Relaxed structures: YAl4N5

Films of YAl4N5 with (100) faces were cut to different thicknesses. Each has the bulk's composition, and bare surfaces. Indices refer to the conventional cell of the ordered crystal (C2/m). The in-plane lattice was held at the bulk's, and all atoms relaxed.

The (100) surface of YAl4N5 (C2/m), 4.3 Å film, relaxed in PBEsol:
10
Lattice="7.4798 0 0 0 2.9818 0 0 0 16.6865" pbc="T T F"
N 3.982 0 6.778
Al 7.299 0 6.935
N 0.795 1.491 7.275
Al 4.759 1.491 7.435
Y 2.339 0 8.343
N 6.079 0 8.343
Al 7.399 1.491 9.252
N 3.883 1.491 9.411
Al 4.859 0 9.751
N 0.697 0 9.908

The (100) surface of YAl4N5 (C2/m), 4.3 Å film, relaxed in r2SCAN:
10
Lattice="7.6012 0 0 0 2.9615 0 0 0 16.6865" pbc="T T F"
N 4.019 0 6.784
Al 7.428 0 6.99
N 0.797 1.481 7.28
Al 4.82 1.481 7.396
Y 2.377 0 8.343
N 6.178 0 8.343
Al 7.535 1.481 9.291
N 3.957 1.481 9.406
Al 4.928 0 9.697
N 0.735 0 9.902

The (100) surface of YAl4N5 (C2/m), 8.7 Å film, relaxed in PBEsol:
20
Lattice="7.4798 0 0 0 2.9818 0 0 0 21.0268" pbc="T T F"
N 4.694 0 6.707
Al 6.682 0 7.001
N 0.389 1.491 7.224
Y 2.159 0 7.862
Al 4.774 1.491 7.853
N 6.024 0 8.833
N 3.508 1.491 9.246
Al 7.207 1.491 9.358
N 1.019 0 9.917
Al 4.752 0 10.284
Al 2.265 1.491 10.743
N 5.999 1.491 11.109
Al 7.29 0 11.669
N 3.51 0 11.781
N 0.994 1.491 12.194
Al 2.244 0 13.173
Y 4.859 1.491 13.165
N 6.629 0 13.803
Al 0.336 1.491 14.025
N 2.323 1.491 14.32

The (100) surface of YAl4N5 (C2/m), 8.7 Å film, relaxed in r2SCAN:
20
Lattice="7.6012 0 0 0 2.9615 0 0 0 21.0268" pbc="T T F"
N 4.834 0 6.691
Al 6.77 0 7.013
N 0.362 1.481 7.235
Al 4.831 1.481 7.826
Y 2.126 0 7.89
N 6.115 0 8.846
N 3.574 1.481 9.245
Al 7.288 1.481 9.361
N 1.019 0 9.908
Al 4.824 0 10.273
Al 2.308 1.481 10.754
N 6.113 1.481 11.119
Al 7.445 0 11.666
N 3.557 0 11.782
N 1.017 1.481 12.181
Y 5.006 1.481 13.137
Al 2.301 0 13.201
N 6.77 0 13.792
Al 0.361 1.481 14.013
N 2.298 1.481 14.336

The (100) surface of YAl4N5 (C2/m), 13.0 Å film, relaxed in PBEsol:
30
Lattice="7.4798 0 0 0 2.9818 0 0 0 25.3671" pbc="T T F"
N 4.956 0 6.409
Al 6.773 0 6.96
N 0.465 1.491 7.249
Al 4.767 1.491 7.481
Y 2.056 0 8.002
N 6.041 0 8.75
N 3.55 1.491 9.002
Al 7.099 1.491 9.395
Al 4.588 0 9.946
N 0.998 0 10.08
Al 2.156 1.491 10.898
N 6.152 1.491 11.047
N 3.338 0 11.506
Al 7.272 0 11.781
N 0.939 1.491 12.684
Y 4.679 1.491 12.684
Al 2.085 0 13.586
N 6.019 0 13.861
N 3.205 1.491 14.321
Al 7.201 1.491 14.469
N 0.879 0 15.287
Al 4.769 0 15.421
Al 2.258 1.491 15.972
N 5.807 1.491 16.365
N 3.316 0 16.617
Y 7.301 0 17.365
Al 4.59 1.491 17.886
N 1.413 1.491 18.118
Al 2.584 0 18.407
N 4.401 0 18.958

The (100) surface of YAl4N5 (C2/m), 17.4 Å film, relaxed in PBEsol:
40
Lattice="7.4798 0 0 0 2.9818 0 0 0 29.7074" pbc="T T F"
N 4.904 0 6.481
Al 6.769 0 6.968
N 0.471 1.491 7.267
Al 4.788 1.491 7.587
Y 2.094 0 8.011
N 6.045 0 8.75
N 3.553 1.491 9.111
Al 7.127 1.491 9.387
Al 4.656 0 10.036
N 0.987 0 10.094
Al 2.167 1.491 10.915
N 6.088 1.491 10.999
N 3.32 0 11.627
Al 7.223 0 11.784
N 1.011 1.491 12.646
Y 4.706 1.491 12.733
Al 2.098 0 13.547
N 6.186 0 13.598
Al 7.266 1.491 14.254
N 3.258 1.491 14.523
N 0.959 0 15.184
Al 4.43 0 15.453
N 5.51 1.491 16.109
Al 2.118 1.491 16.16
Y 6.991 0 16.974
N 3.205 0 17.061
Al 4.473 1.491 17.923
N 0.897 1.491 18.08
N 5.608 0 18.709
Al 2.05 0 18.793
N 3.229 1.491 19.613
Al 7.041 1.491 19.671
Al 4.57 0 20.32
N 0.663 0 20.597
N 5.652 1.491 20.958
Y 2.122 1.491 21.697
Al 6.908 0 22.12
N 3.745 0 22.44
Al 4.928 1.491 22.739
N 6.793 1.491 23.226

The (100) surface of YAl4N5 (C2/m), 17.4 Å film, relaxed in r2SCAN:
40
Lattice="7.6012 0 0 0 2.9615 0 0 0 29.7074" pbc="T T F"
N 5.253 0 6.332
Al 7.028 0 6.948
N 0.598 1.481 7.252
Al 4.968 1.481 7.36
Y 2.176 0 8.046
N 6.27 0 8.71
N 3.774 1.481 8.922
Al 7.283 1.481 9.365
Al 4.783 0 9.869
N 1.095 0 10.113
Al 2.23 1.481 10.98
N 6.306 1.481 10.994
N 3.472 0 11.521
Al 7.38 0 11.742
N 1.13 1.481 12.664
Y 4.851 1.481 12.68
N 6.385 0 13.546
Al 2.159 0 13.591
Al 7.447 1.481 14.189
N 3.317 1.481 14.5
N 0.968 0 15.207
Al 4.439 0 15.519
Al 2.126 1.481 16.116
N 5.501 1.481 16.162
N 3.155 0 17.043
Y 7.036 0 17.028
Al 4.506 1.481 17.966
N 0.813 1.481 18.187
Al 2.055 0 18.728
N 5.581 0 18.714
N 3.19 1.481 19.594
Al 7.104 1.481 19.838
Al 4.603 0 20.342
N 0.511 0 20.785
N 5.616 1.481 20.998
Y 2.109 1.481 21.661
Al 6.918 0 22.347
N 3.687 0 22.455
Al 4.858 1.481 22.759
N 6.633 1.481 23.375
